Relaxed structures: AgTaP2

Hydrostatic pressure was applied to AgTaP2. The atoms and the lattice relaxed at each pressure.

AgTaP2 (R-3m), at 2.5 GPa, relaxed in PBEsol (VASP):
{"group": "R-3m", "cell": {"a": 3.11, "c": 23.113}, "sites": [["Ag", "3b", 0, 0, 0.5], ["P", "6c", 0, 0, 0.2575], ["Ta", "3a", 0, 0, 0]]}

AgTaP2 (R-3m), at 5 GPa, relaxed in PBEsol (VASP):
{"group": "R-3m", "cell": {"a": 3.085, "c": 23.018}, "sites": [["Ag", "3b", 0, 0, 0.5], ["P", "6c", 0, 0, 0.257], ["Ta", "3a", 0, 0, 0]]}

AgTaP2 (R-3m), at 10 GPa, relaxed in PBEsol (VASP):
{"group": "R-3m", "cell": {"a": 3.043, "c": 22.845}, "sites": [["Ag", "3b", 0, 0, 0.5], ["P", "6c", 0, 0, 0.2561], ["Ta", "3a", 0, 0, 0]]}
